Relaxed structures: In5GaAs2Sb4

In In5GaAs2Sb4, every Sb atom was replaced by P or Bi. Each began in the structure of In5GaAs2Sb4, and the atoms and the lattice relaxed within its symmetry.

In5GaAs2Sb4 (C2), relaxed in GAM (VASP):
{"group": "C2", "cell": {"a": 14.609, "b": 6.517, "c": 9.23, "beta": 108.4}, "sites": [["As", "4c", 0.0011, 0.0949, 0.7611], ["Ga", "2a", 0, 0.3133, 0], ["In", "2b", 0, 0.3177, 0.5], ["In", "4c", 0.1568, 0.844, 0.3236], ["In", "4c", 0.158, 0.8423, 0.8337], ["Sb", "4c", 0.1595, 0.567, 0.0793], ["Sb", "4c", 0.1659, 0.5863, 0.5833]]}

In5GaAs2Sb4 (C2), relaxed in r2SCAN+D3(BJ)-ATM+SOC (our DFT code):
{"group": "C2", "cell": {"a": 14.121, "b": 6.299, "c": 8.911, "beta": 108.36}, "sites": [["As", "4c", 0.0009, 0.0972, 0.7618], ["Ga", "2a", 0, 0.3118, 0], ["In", "2b", 0, 0.3148, 0.5], ["In", "4c", 0.1566, 0.8447, 0.3228], ["In", "4c", 0.1575, 0.8439, 0.834], ["Sb", "4c", 0.1589, 0.5649, 0.0788], ["Sb", "4c", 0.1657, 0.586, 0.5832]]}

In5GaAs2Sb4 (C2), relaxed in HSE06 (our DFT code):
{"group": "C2", "cell": {"a": 14.171, "b": 6.323, "c": 8.945, "beta": 108.37}, "sites": [["As", "4c", 0.0009, 0.0964, 0.7611], ["Ga", "2a", 0, 0.3125, 0], ["In", "2b", 0, 0.3159, 0.5], ["In", "4c", 0.1568, 0.8442, 0.3233], ["In", "4c", 0.1578, 0.8434, 0.8338], ["Sb", "4c", 0.1593, 0.5659, 0.079], ["Sb", "4c", 0.1659, 0.5859, 0.5833]]}

In5GaAs2Sb4 (C2), relaxed in LDA (CP2K):
{"group": "C2", "cell": {"a": 14.003, "b": 6.245, "c": 8.84, "beta": 108.38}, "sites": [["As", "4c", 0.0009, 0.0971, 0.7615], ["Ga", "2a", 0, 0.313, 0], ["In", "2b", 0, 0.3154, 0.5], ["In", "4c", 0.1569, 0.8441, 0.3231], ["In", "4c", 0.1577, 0.8432, 0.834], ["Sb", "4c", 0.1592, 0.5653, 0.079], ["Sb", "4c", 0.1659, 0.586, 0.5833]]}

In5GaAs2P4 (C2), relaxed in PBEsol (our DFT code):
{"group": "C2", "cell": {"a": 13.112, "b": 5.875, "c": 8.314, "beta": 108.44}, "sites": [["As", "4c", 0.0017, 0.0956, 0.7626], ["Ga", "2a", 0, 0.3442, 0], ["In", "2b", 0, 0.3433, 0.5], ["In", "4c", 0.1681, 0.8284, 0.3298], ["In", "4c", 0.1705, 0.8271, 0.8394], ["P", "4c", 0.1591, 0.5682, 0.0791], ["P", "4c", 0.1677, 0.587, 0.5842]]}

In5GaAs2P4 (C2), relaxed in GAM (VASP):
{"group": "C2", "cell": {"a": 13.349, "b": 5.984, "c": 8.462, "beta": 108.44}, "sites": [["As", "4c", 0.0017, 0.0948, 0.7615], ["Ga", "2a", 0, 0.348, 0], ["In", "2b", 0, 0.348, 0.5], ["In", "4c", 0.1695, 0.8265, 0.3314], ["In", "4c", 0.1721, 0.8249, 0.8393], ["P", "4c", 0.1599, 0.5697, 0.0794], ["P", "4c", 0.1681, 0.5861, 0.5844]]}

In5GaAs2P4 (C2), relaxed in HSE06 (our DFT code):
{"group": "C2", "cell": {"a": 13.163, "b": 5.899, "c": 8.347, "beta": 108.44}, "sites": [["As", "4c", 0.0017, 0.0953, 0.7621], ["Ga", "2a", 0, 0.3439, 0], ["In", "2b", 0, 0.3434, 0.5], ["In", "4c", 0.168, 0.8285, 0.33], ["In", "4c", 0.1705, 0.8272, 0.8391], ["P", "4c", 0.1594, 0.5687, 0.0792], ["P", "4c", 0.1678, 0.5867, 0.5842]]}

In5GaAs2P4 (C2), relaxed in HISS (our DFT code):
{"group": "C2", "cell": {"a": 13.074, "b": 5.859, "c": 8.29, "beta": 108.43}, "sites": [["As", "4c", 0.0016, 0.0954, 0.7621], ["Ga", "2a", 0, 0.3438, 0], ["In", "2b", 0, 0.3433, 0.5], ["In", "4c", 0.1679, 0.8285, 0.33], ["In", "4c", 0.1704, 0.8273, 0.8391], ["P", "4c", 0.1593, 0.5687, 0.0792], ["P", "4c", 0.1677, 0.5866, 0.5843]]}

In5GaAs2P4 (C2), relaxed in LDA (CP2K):
{"group": "C2", "cell": {"a": 13.028, "b": 5.837, "c": 8.26, "beta": 108.44}, "sites": [["As", "4c", 0.0017, 0.0955, 0.7626], ["Ga", "2a", 0, 0.3444, 0], ["In", "2b", 0, 0.343, 0.5], ["In", "4c", 0.1681, 0.8285, 0.3298], ["In", "4c", 0.1705, 0.8273, 0.8394], ["P", "4c", 0.1591, 0.5681, 0.079], ["P", "4c", 0.1677, 0.587, 0.5842]]}

In5GaAs2Bi4 (C2), relaxed in PBEsol (our DFT code):
{"group": "C2", "cell": {"a": 14.42, "b": 6.441, "c": 9.058, "beta": 108.32}, "sites": [["As", "4c", 0.0007, 0.0997, 0.7611], ["Bi", "4c", 0.1602, 0.5612, 0.0797], ["Bi", "4c", 0.1668, 0.5857, 0.5837], ["Ga", "2a", 0, 0.3037, 0], ["In", "2b", 0, 0.3115, 0.5], ["In", "4c", 0.1523, 0.8486, 0.3196], ["In", "4c", 0.1523, 0.8472, 0.8326]]}

In5GaAs2Bi4 (C2), relaxed in GAM (VASP):
{"group": "C2", "cell": {"a": 15.07, "b": 6.733, "c": 9.475, "beta": 108.34}, "sites": [["As", "4c", 0.0008, 0.0963, 0.761], ["Bi", "4c", 0.1601, 0.5638, 0.0795], ["Bi", "4c", 0.1669, 0.5858, 0.5841], ["Ga", "2a", 0, 0.3016, 0], ["In", "2b", 0, 0.3123, 0.5], ["In", "4c", 0.1513, 0.8489, 0.3199], ["In", "4c", 0.1521, 0.8481, 0.8319]]}

In5GaAs2Bi4 (C2), relaxed in r2SCAN+D3(BJ)-ATM+SOC (our DFT code):
{"group": "C2", "cell": {"a": 14.436, "b": 6.453, "c": 9.078, "beta": 108.3}, "sites": [["As", "4c", 0.0007, 0.0993, 0.7616], ["Bi", "4c", 0.1596, 0.5619, 0.0792], ["Bi", "4c", 0.166, 0.5858, 0.5832], ["Ga", "2a", 0, 0.3026, 0], ["In", "2b", 0, 0.3093, 0.5], ["In", "4c", 0.1528, 0.8492, 0.3198], ["In", "4c", 0.1529, 0.8478, 0.8326]]}

In5GaAs2Bi4 (C2), relaxed in HSE06 (our DFT code):
{"group": "C2", "cell": {"a": 14.474, "b": 6.456, "c": 9.107, "beta": 108.32}, "sites": [["As", "4c", 0.0007, 0.0981, 0.7609], ["Bi", "4c", 0.1599, 0.5633, 0.0794], ["Bi", "4c", 0.1664, 0.5858, 0.5835], ["Ga", "2a", 0, 0.3046, 0], ["In", "2b", 0, 0.3119, 0.5], ["In", "4c", 0.1529, 0.8479, 0.3204], ["In", "4c", 0.1532, 0.8467, 0.8323]]}

In5GaAs2Bi4 (C2), relaxed in HISS (our DFT code):
{"group": "C2", "cell": {"a": 14.362, "b": 6.41, "c": 9.036, "beta": 108.31}, "sites": [["As", "4c", 0.0008, 0.0975, 0.761], ["Bi", "4c", 0.1596, 0.5639, 0.0792], ["Bi", "4c", 0.166, 0.5857, 0.5832], ["Ga", "2a", 0, 0.3046, 0], ["In", "2b", 0, 0.3109, 0.5], ["In", "4c", 0.1533, 0.8482, 0.3208], ["In", "4c", 0.1538, 0.847, 0.8324]]}

In5GaAs2Bi4 (C2), relaxed in LDA (CP2K):
{"group": "C2", "cell": {"a": 14.27, "b": 6.37, "c": 8.981, "beta": 108.35}, "sites": [["As", "4c", 0.0008, 0.0991, 0.7612], ["Bi", "4c", 0.1601, 0.5628, 0.0797], ["Bi", "4c", 0.1663, 0.5856, 0.5834], ["Ga", "2a", 0, 0.3055, 0], ["In", "2b", 0, 0.311, 0.5], ["In", "4c", 0.1532, 0.848, 0.3205], ["In", "4c", 0.1534, 0.8463, 0.8326]]}

In5GaAs2Bi4 (C2), held on the lattice of In5GaAs2Sb4, relaxed in r2SCAN (our DFT code):
{"group": "C2", "cell": {"a": 14.192, "b": 6.326, "c": 8.953, "beta": 108.37}, "sites": [["As", "4c", 0.0008, 0.1013, 0.7621], ["Bi", "4c", 0.1604, 0.5601, 0.0802], ["Bi", "4c", 0.1659, 0.5867, 0.5823], ["Ga", "2a", 0, 0.3046, 0], ["In", "2b", 0, 0.309, 0.5], ["In", "4c", 0.1519, 0.8453, 0.8326], ["In", "4c", 0.1529, 0.8497, 0.3189]]}

In5GaAs2Bi4 (C2), held on the lattice of In5GaAs2Sb4, relaxed in PBEsol (our DFT code):
{"group": "C2", "cell": {"a": 14.125, "b": 6.292, "c": 8.912, "beta": 108.39}, "sites": [["As", "4c", 0.0012, 0.1033, 0.7623], ["Bi", "4c", 0.162, 0.5579, 0.0826], ["Bi", "4c", 0.166, 0.5873, 0.5814], ["Ga", "2a", 0, 0.3064, 0], ["In", "2b", 0, 0.3088, 0.5], ["In", "4c", 0.1503, 0.8422, 0.8329], ["In", "4c", 0.1525, 0.8518, 0.3179]]}

In5GaAs2Bi4 (C2), held on the lattice of In5GaAs2Sb4, relaxed in GAM (VASP):
{"group": "C2", "cell": {"a": 14.617, "b": 6.514, "c": 9.234, "beta": 108.41}, "sites": [["As", "4c", 0.0006, 0.0997, 0.761], ["Bi", "4c", 0.1604, 0.5622, 0.0792], ["Bi", "4c", 0.1668, 0.5859, 0.5833], ["Ga", "2a", 0, 0.3022, 0], ["In", "2b", 0, 0.3097, 0.5], ["In", "4c", 0.1513, 0.8474, 0.8312], ["In", "4c", 0.1514, 0.8487, 0.3189]]}

In5GaAs2Bi4 (C2), held on the lattice of In5GaAs2Sb4, relaxed in HSE06 (our DFT code):
{"group": "C2", "cell": {"a": 14.173, "b": 6.318, "c": 8.951, "beta": 108.39}, "sites": [["As", "4c", 0.0006, 0.1006, 0.7612], ["Bi", "4c", 0.1604, 0.5615, 0.0799], ["Bi", "4c", 0.1661, 0.5864, 0.5827], ["Ga", "2a", 0, 0.3049, 0], ["In", "2b", 0, 0.3096, 0.5], ["In", "4c", 0.1524, 0.8457, 0.8325], ["In", "4c", 0.1531, 0.8486, 0.3196]]}

In5GaAs2Bi4 (C2), held on the lattice of In5GaAs2Sb4, relaxed in HISS (our DFT code):
{"group": "C2", "cell": {"a": 14.072, "b": 6.275, "c": 8.885, "beta": 108.38}, "sites": [["As", "4c", 0.0006, 0.0997, 0.7613], ["Bi", "4c", 0.1598, 0.5625, 0.0795], ["Bi", "4c", 0.1657, 0.586, 0.5828], ["Ga", "2a", 0, 0.3045, 0], ["In", "2b", 0, 0.3085, 0.5], ["In", "4c", 0.1533, 0.8467, 0.8325], ["In", "4c", 0.1535, 0.8486, 0.3203]]}

In5GaAs2Bi4 (C2), held on the lattice of In5GaAs2Sb4, relaxed in LDA (CP2K):
{"group": "C2", "cell": {"a": 14.01, "b": 6.241, "c": 8.846, "beta": 108.41}, "sites": [["As", "4c", 0.0009, 0.1016, 0.7619], ["Bi", "4c", 0.1609, 0.5608, 0.0808], ["Bi", "4c", 0.1659, 0.5863, 0.5823], ["Ga", "2a", 0, 0.3067, 0], ["In", "2b", 0, 0.3087, 0.5], ["In", "4c", 0.1523, 0.8442, 0.8327], ["In", "4c", 0.1532, 0.8493, 0.3196]]}
